Relaxed structures: Ta

In pure Ta, one Ta atom in 32 was replaced by Sc or Nb. All runs used one cell of 32 atoms, in which the atoms and the lattice relaxed.

Sc substituting for Ta in Ta (Im-3m), 1 in 32, relaxed in r2SCAN (VASP):
{"group": "Fm-3m", "cell": {"a": 13.263}, "sites": [["Sc", "4a", 0, 0, 0], ["Ta", "4b", 0, 0, 0.5], ["Ta", "8c", 0.25, 0.25, 0.25], ["Ta", "24d", 0, 0.25, 0.25], ["Ta", "24e", 0, 0, 0.2497], ["Ta", "32f", 0.1247, 0.1247, 0.3753], ["Ta", "32f", 0.1275, 0.1275, 0.1275]]}

Nb substituting for Ta in Ta (Im-3m), 1 in 32, relaxed in r2SCAN (VASP):
{"group": "Fm-3m", "cell": {"a": 13.232}, "sites": [["Nb", "4a", 0, 0, 0], ["Ta", "4b", 0, 0, 0.5], ["Ta", "8c", 0.25, 0.25, 0.25], ["Ta", "24d", 0, 0.25, 0.25], ["Ta", "24e", 0, 0, 0.2514], ["Ta", "32f", 0.1245, 0.1245, 0.1245], ["Ta", "32f", 0.1252, 0.1252, 0.3748]]}
